Relaxed structures: TaNbRu4Co2

One point defect at a time was put into TaNbRu4Co2: Ru vacancy (site 3 of 4); Co-on-Ta antisite. The perfect cell has 32 atoms. Its lattice was held, and the atoms relaxed.

A neutral Ru vacancy (site 3 of 4) in TaNbRu4Co2 (Pmm2), 32-atom cell, relaxed in r2SCAN:
{"group": "Fmm2", "cell": {"a": 7.629, "b": 15.163, "c": 15.079}, "sites": [["Co", "4a", 0, 0, 0.3798], ["Co", "4a", 0, 0, 0.8747], ["Co", "8b", 0.25, 0.25, 0.4984], ["Co", "8c", 0, 0.2488, 0.8788], ["Co", "8d", 0.248, 0, 0.4948], ["Nb", "16e", 0.2485, 0.1264, 0.8784], ["Ru", "4a", 0, 0, 0.6194], ["Ru", "8b", 0.25, 0.25, 0.2515], ["Ru", "8c", 0, 0.1193, 0.9982], ["Ru", "8c", 0, 0.1236, 0.2548], ["Ru", "8c", 0, 0.1241, 0.7514], ["Ru", "8c", 0, 0.1256, 0.4981], ["Ru", "8c", 0, 0.2485, 0.6208], ["Ru", "8d", 0.2439, 0, 0.2542], ["Ta", "16e", 0.2465, 0.1228, 0.1224]]}

A neutral Ru vacancy (site 3 of 4) in TaNbRu4Co2 (Pmm2), 32-atom cell, relaxed in PBEsol:
{"group": "Fmm2", "cell": {"a": 7.595, "b": 15.086, "c": 15.018}, "sites": [["Co", "4a", 0, 0, 0.3795], ["Co", "4a", 0, 0, 0.8749], ["Co", "8b", 0.25, 0.25, 0.4989], ["Co", "8c", 0, 0.2491, 0.8785], ["Co", "8d", 0.2482, 0, 0.4947], ["Nb", "16e", 0.2488, 0.1267, 0.8784], ["Ru", "4a", 0, 0, 0.6199], ["Ru", "8b", 0.25, 0.25, 0.2509], ["Ru", "8c", 0, 0.1199, 0.9977], ["Ru", "8c", 0, 0.1237, 0.2548], ["Ru", "8c", 0, 0.1242, 0.7513], ["Ru", "8c", 0, 0.1254, 0.4983], ["Ru", "8c", 0, 0.2483, 0.6211], ["Ru", "8d", 0.245, 0, 0.2548], ["Ta", "16e", 0.245, 0.122, 0.1223]]}

A neutral Ru vacancy (site 3 of 4) in TaNbRu4Co2 (Pmm2), 32-atom cell, relaxed in r2SCAN+rVV10:
{"group": "Fmm2", "cell": {"a": 7.609, "b": 15.119, "c": 15.039}, "sites": [["Co", "4a", 0, 0, 0.3754], ["Co", "4a", 0, 0, 0.8701], ["Co", "8b", 0.25, 0.25, 0.2516], ["Co", "8c", 0, 0.2488, 0.3712], ["Co", "8d", 0.248, 0, 0.7552], ["Nb", "16e", 0.2485, 0.1264, 0.3715], ["Ru", "4a", 0, 0, 0.6306], ["Ru", "8b", 0.25, 0.25, 0.4986], ["Ru", "8c", 0, 0.1192, 0.2518], ["Ru", "8c", 0, 0.1236, 0.9952], ["Ru", "8c", 0, 0.1241, 0.4986], ["Ru", "8c", 0, 0.1256, 0.7519], ["Ru", "8c", 0, 0.2485, 0.6293], ["Ru", "8d", 0.2439, 0, 0.9957], ["Ta", "16e", 0.246, 0.1226, 0.1276]]}

A neutral Co-on-Ta antisite in TaNbRu4Co2 (Pmm2), 32-atom cell, spin-polarized, relaxed in r2SCAN:
{"group": "Fmm2", "cell": {"a": 7.629, "b": 15.163, "c": 15.079}, "sites": [["Co", "4a", 0, 0, 0.2493], ["Co", "8c", 0, 0.1229, 0.1253], ["Co", "8c", 0, 0.1243, 0.6227], ["Co", "16e", 0.2494, 0.125, 0.0027], ["Nb", "4a", 0, 0, 0.5044], ["Nb", "4a", 0, 0, 0.9984], ["Nb", "8c", 0, 0.2491, 0.5007], ["Ru", "8b", 0.25, 0.25, 0.1229], ["Ru", "8b", 0.25, 0.25, 0.3784], ["Ru", "8c", 0, 0.1226, 0.3743], ["Ru", "8c", 0, 0.1242, 0.877], ["Ru", "8d", 0.2419, 0, 0.1247], ["Ru", "8d", 0.2442, 0, 0.3763], ["Ru", "16e", 0.241, 0.1216, 0.2468], ["Ta", "4a", 0, 0, 0.748], ["Ta", "8c", 0, 0.2457, 0.7487]]}

A neutral Co-on-Ta antisite in TaNbRu4Co2 (Pmm2), 32-atom cell, spin-polarized, relaxed in PBEsol:
{"group": "Fmm2", "cell": {"a": 7.595, "b": 15.086, "c": 15.018}, "sites": [["Co", "4a", 0, 0, 0.2519], ["Co", "8c", 0, 0.1233, 0.1238], ["Co", "8c", 0, 0.1243, 0.623], ["Co", "16e", 0.2489, 0.1244, 0.5025], ["Nb", "4a", 0, 0, 0.0013], ["Nb", "4a", 0, 0, 0.5064], ["Nb", "8c", 0, 0.2485, 0.0034], ["Ru", "8b", 0.25, 0.25, 0.123], ["Ru", "8b", 0.25, 0.25, 0.378], ["Ru", "8c", 0, 0.1217, 0.3744], ["Ru", "8c", 0, 0.1237, 0.8777], ["Ru", "8d", 0.2418, 0, 0.1249], ["Ru", "8d", 0.2424, 0, 0.3743], ["Ru", "16e", 0.2405, 0.1212, 0.246], ["Ta", "4a", 0, 0, 0.746], ["Ta", "8c", 0, 0.2463, 0.7478]]}

A neutral Co-on-Ta antisite in TaNbRu4Co2 (Pmm2), 32-atom cell, spin-polarized, relaxed in r2SCAN+rVV10:
{"group": "Fmm2", "cell": {"a": 7.609, "b": 15.119, "c": 15.039}, "sites": [["Co", "4a", 0, 0, 0.7507], ["Co", "8c", 0, 0.1229, 0.8747], ["Co", "8c", 0, 0.1242, 0.3772], ["Co", "16e", 0.2495, 0.125, 0.9971], ["Nb", "4a", 0, 0, 0.0015], ["Nb", "4a", 0, 0, 0.4956], ["Nb", "8c", 0, 0.2491, 0.4991], ["Ru", "8b", 0.25, 0.25, 0.1215], ["Ru", "8b", 0.25, 0.25, 0.3771], ["Ru", "8c", 0, 0.1226, 0.6257], ["Ru", "8c", 0, 0.1242, 0.1231], ["Ru", "8d", 0.2417, 0, 0.8753], ["Ru", "8d", 0.2443, 0, 0.6238], ["Ru", "16e", 0.241, 0.1216, 0.7533], ["Ta", "4a", 0, 0, 0.2522], ["Ta", "8c", 0, 0.2457, 0.2515]]}
